Relaxed structures: WMoSn

Hydrostatic pressure was applied to WMoSn. The atoms and the lattice relaxed at each pressure.

WMoSn (I4/mmm), relaxed in AM05 (VASP):
{"group": "I4/mmm", "cell": {"a": 3.163, "c": 21.846}, "sites": [["Mo", "4e", 0, 0, 0.3526], ["Sn", "4e", 0, 0, 0.065], ["W", "4e", 0, 0, 0.2129]]}

WMoSn (I4/mmm), relaxed in OFR2 (VASP):
{"group": "I4/mmm", "cell": {"a": 3.183, "c": 21.872}, "sites": [["Mo", "4e", 0, 0, 0.353], ["Sn", "4e", 0, 0, 0.0648], ["W", "4e", 0, 0, 0.2126]]}

WMoSn (I4/mmm), at 1.5 GPa, relaxed in r2SCAN (our DFT code):
{"group": "I4/mmm", "cell": {"a": 3.188, "c": 21.873}, "sites": [["Mo", "4e", 0, 0, 0.3531], ["Sn", "4e", 0, 0, 0.0648], ["W", "4e", 0, 0, 0.2125]]}

WMoSn (I4/mmm), at 1.5 GPa, relaxed in PBEsol (our DFT code):
{"group": "I4/mmm", "cell": {"a": 3.166, "c": 21.812}, "sites": [["Mo", "4e", 0, 0, 0.3531], ["Sn", "4e", 0, 0, 0.0646], ["W", "4e", 0, 0, 0.2127]]}

WMoSn (I4/mmm), at 1.5 GPa, relaxed in AM05 (VASP):
{"group": "I4/mmm", "cell": {"a": 3.155, "c": 21.778}, "sites": [["Mo", "4e", 0, 0, 0.3529], ["Sn", "4e", 0, 0, 0.0648], ["W", "4e", 0, 0, 0.2129]]}

WMoSn (I4/mmm), at 1.5 GPa, relaxed in OFR2 (VASP):
{"group": "I4/mmm", "cell": {"a": 3.174, "c": 21.796}, "sites": [["Mo", "4e", 0, 0, 0.3533], ["Sn", "4e", 0, 0, 0.0646], ["W", "4e", 0, 0, 0.2125]]}

WMoSn (I4/mmm), at 1.5 GPa, relaxed in HSE06 (our DFT code):
{"group": "I4/mmm", "cell": {"a": 3.18, "c": 21.739}, "sites": [["Mo", "4e", 0, 0, 0.353], ["Sn", "4e", 0, 0, 0.0648], ["W", "4e", 0, 0, 0.2121]]}

WMoSn (I4/mmm), at 3 GPa, relaxed in r2SCAN (our DFT code):
{"group": "I4/mmm", "cell": {"a": 3.18, "c": 21.809}, "sites": [["Mo", "4e", 0, 0, 0.3533], ["Sn", "4e", 0, 0, 0.0646], ["W", "4e", 0, 0, 0.2125]]}

WMoSn (I4/mmm), at 3 GPa, relaxed in PBEsol (our DFT code):
{"group": "I4/mmm", "cell": {"a": 3.158, "c": 21.746}, "sites": [["Mo", "4e", 0, 0, 0.3534], ["Sn", "4e", 0, 0, 0.0644], ["W", "4e", 0, 0, 0.2126]]}

WMoSn (I4/mmm), at 3 GPa, relaxed in AM05 (VASP):
{"group": "I4/mmm", "cell": {"a": 3.147, "c": 21.718}, "sites": [["Mo", "4e", 0, 0, 0.3531], ["Sn", "4e", 0, 0, 0.0646], ["W", "4e", 0, 0, 0.2128]]}

WMoSn (I4/mmm), at 3 GPa, relaxed in OFR2 (VASP):
{"group": "I4/mmm", "cell": {"a": 3.166, "c": 21.735}, "sites": [["Mo", "4e", 0, 0, 0.3536], ["Sn", "4e", 0, 0, 0.0644], ["W", "4e", 0, 0, 0.2125]]}

WMoSn (I4/mmm), at 3 GPa, relaxed in HSE06 (our DFT code):
{"group": "I4/mmm", "cell": {"a": 3.172, "c": 21.679}, "sites": [["Mo", "4e", 0, 0, 0.3532], ["Sn", "4e", 0, 0, 0.0646], ["W", "4e", 0, 0, 0.212]]}

WMoSn (I4/mmm), at 4.5 GPa, relaxed in r2SCAN (our DFT code):
{"group": "I4/mmm", "cell": {"a": 3.172, "c": 21.749}, "sites": [["Mo", "4e", 0, 0, 0.3536], ["Sn", "4e", 0, 0, 0.0644], ["W", "4e", 0, 0, 0.2124]]}

WMoSn (I4/mmm), at 4.5 GPa, relaxed in PBEsol (our DFT code):
{"group": "I4/mmm", "cell": {"a": 3.15, "c": 21.687}, "sites": [["Mo", "4e", 0, 0, 0.3536], ["Sn", "4e", 0, 0, 0.0642], ["W", "4e", 0, 0, 0.2126]]}

WMoSn (I4/mmm), at 4.5 GPa, relaxed in AM05 (VASP):
{"group": "I4/mmm", "cell": {"a": 3.139, "c": 21.662}, "sites": [["Mo", "4e", 0, 0, 0.3533], ["Sn", "4e", 0, 0, 0.0644], ["W", "4e", 0, 0, 0.2128]]}

WMoSn (I4/mmm), at 4.5 GPa, relaxed in OFR2 (VASP):
{"group": "I4/mmm", "cell": {"a": 3.158, "c": 21.676}, "sites": [["Mo", "4e", 0, 0, 0.3538], ["Sn", "4e", 0, 0, 0.0642], ["W", "4e", 0, 0, 0.2124]]}

WMoSn (I4/mmm), at 4.5 GPa, relaxed in r2SCAN+rVV10 (VASP):
{"group": "I4/mmm", "cell": {"a": 3.162, "c": 21.705}, "sites": [["Mo", "4e", 0, 0, 0.3535], ["Sn", "4e", 0, 0, 0.0644], ["W", "4e", 0, 0, 0.2126]]}

WMoSn (I4/mmm), at 4.5 GPa, relaxed in HSE06 (our DFT code):
{"group": "I4/mmm", "cell": {"a": 3.164, "c": 21.627}, "sites": [["Mo", "4e", 0, 0, 0.3534], ["Sn", "4e", 0, 0, 0.0644], ["W", "4e", 0, 0, 0.212]]}
